Relaxed structures: GeSSe

Biaxial strain was applied to a sheet of GeSSe in its plane. Positive strain is tensile. Only the atoms relaxed in the strained cells.

A sheet of GeSSe, +1% biaxial strain in its plane, relaxed in PBE (GPAW):
3
Lattice="3.5707 0 0 -1.7853 3.0923 0 0 0 15.8993" pbc="T T F"
Se 1.785 1.031 6.505
Ge 0 0 8.023
S 0 2.062 9.396

A sheet of GeSSe, +2% biaxial strain in its plane, relaxed in PBE (GPAW):
3
Lattice="3.606 0 0 -1.803 3.1229 0 0 0 15.8993" pbc="T T F"
Se 1.803 1.041 6.514
Ge 0 0 8.022
S 0 2.082 9.387

A sheet of GeSSe, +4% biaxial strain in its plane, relaxed in PBE (GPAW):
3
Lattice="3.6767 0 0 -1.8384 3.1841 0 0 0 15.8993" pbc="T T F"
Se 1.838 1.061 6.533
Ge 0 0 8.021
S 0 2.123 9.37
